TiRh4ZnInGa (I-4m2)

TiRh4ZnInGa was built from TiRh4Zn2Ga (P4/mmm) by replacing 50% of the Zn by In in an ordered pattern.

r2SCAN: meta-GGA DFT (VASP), gave the structure
PBEsol: plane-wave DFT (VASP), relaxed for itself
PET-MAD-S 1.6: machine-learned potential, relaxed for itself
SG4: plane-wave DFT (VASP), at the r2SCAN geometry

Computing times, on virtual CPUs of a shared Intel Xeon server
Method | k-points | One run
r2SCAN (VASP) | 6×6×6 | not given
r2SCAN (GPAW) | 6×6×6 | 7.8 min on 8 CPUs
PBEsol (VASP) | 6×6×6 | not given
SG4 (VASP) | 6×6×6 | not given
PET-MAD-S 1.6 | n/a | under 1 s on 1 CPU
One run is the wall time to compute the 16-atom cell from scratch, at fixed geometry with those k-points, plus any analysis of its bands, orbitals and charges, which differs between methods.

SG4 is a GGA for solids, built on the semiclassical atom's expansion to fourth order. The density of states is a broadened average over interpolated bands, and can be 20% or more from the value at the Fermi level itself.

The crystal is tetragonal (I-4m2). Its primitive cell in extended XYZ format, in Å:
16
Lattice="-4.3179 4.3179 0 -4.3179 -4.3179 0 4.3179 0 6.2081" pbc="T T T"
Ti 0 0 0.005
Ti 0 0 6.203
In 0 0 3.104
In -2.159 -2.159 0
Zn -4.318 0 3.104
Zn -2.159 2.159 0
Ga -2.159 -2.159 3.095
Ga -2.159 2.159 3.113
Rh -4.357 -2.116 1.574
Rh -4.279 2.116 1.574
Rh 0.039 2.202 4.634
Rh -0.039 -2.202 4.634
Rh -6.434 -0.039 1.574
Rh -2.202 0.039 1.574
Rh 2.202 0.039 4.634
Rh -2.202 -0.039 4.634

At 0 K, PET-MAD-S 1.6 finds no imaginary vibration in a supercell of 64 atoms.

Method | Formation energy (eV/atom) | Volume per atom (Å³) | Bulk modulus (GPa) | Density of states within 0.4 eV of E_F (states/eV per atom)
r2SCAN | −0.715 | 14.47 | n/a | 0.36
PBEsol | −0.651 | 14.23 | n/a | 0.39
PET-MAD-S 1.6 | −0.715 | 14.51 | 176 | n/a
SG4 | n/a | n/a | n/a | 0.40

It has no band gap in r2SCAN, and the states at the Fermi level are mainly Rh d.